Relaxed structures: In2Cu3Sn2

In In2Cu3Sn2, every Cu atom was replaced by Ni, Ag or Au. Each began in the structure of In2Cu3Sn2, and the atoms and the lattice relaxed within its symmetry.

In2Au3Sn2 (C2/m), held on the lattice of In2Cu3Sn2, relaxed in PBE (VASP):
{"group": "C2/m", "cell": {"a": 5.683, "b": 3.424, "c": 14.643, "beta": 97.28}, "sites": [["Au", "2d", 0, 0.5, 0.5], ["Au", "4i", 0.0741, 0, 0.218], ["In", "4i", 0.1365, 0.5, 0.92], ["Sn", "4i", 0.2134, 0, 0.6413]]}
